Computed properties of MgHg2SeTe2 (P3m1)

This crystal was modelled from MgCd2SeTe2 (P3m1; itself made from CdTe by substitution) by replacing Cd by Hg.

How was it computed?
We optimised the atoms and lattice with plane-wave PBE in VASP, keeping the symmetry. For comparison we relaxed it with the machine-learned potential PET-MAD-S 1.6, r2SCAN (VASP) and LDA (GPAW).

Computing times, on virtual CPUs of a shared server
Method | k-points | One run
PBE (VASP) | 6×6×2 | not given
LDA (GPAW) | 6×6×2 | 97 s on 2 CPUs
r2SCAN (VASP) | 6×6×2 | not given
PET-MAD-S 1.6 | n/a | under 1 s on 1 CPU
One run is the wall time to compute the 6-atom cell from scratch, at fixed geometry with those k-points, plus any analysis of its bands, orbitals and charges, which differs between methods.

Where are the atoms?
Trigonal, P3m1 (No. 156), with a = 4.595 Å, c = 11.109 Å
Mg 1c (2/3, 1/3, 0.3453)
Se 1c (2/3, 1/3, 0.5784)
Hg 1a (0, 0, 0.0042), 1b (1/3, 2/3, 0.6509)
Te 1a (0, 0, 0.2618), 1b (1/3, 2/3, 0.9093)

Mg has 1 Se at 2.59 and 3 Te at 2.81 Å.

What does the calculation predict?
Property | PBE | PET-MAD-S 1.6 | r2SCAN | LDA
Formation energy (eV/atom) | −0.427 | −0.536 | n/a | −0.421
Volume per atom (Å³) | 33.85 | 32.80 | 32.77 | 30.92
Bulk modulus (GPa) | 36 | 40 | 42 | n/a
Shear modulus (GPa) | 13 | 9 | 13 | n/a
Debye temperature from elasticity (K) | 147 | 124 | 150 | n/a
Highest TO phonon at Γ (cm⁻¹) | 275 | 294 | 291 | n/a

It has no band gap in PBE.

What is known of its stability?
At 0 K, PBE finds no imaginary vibration at the zone centre.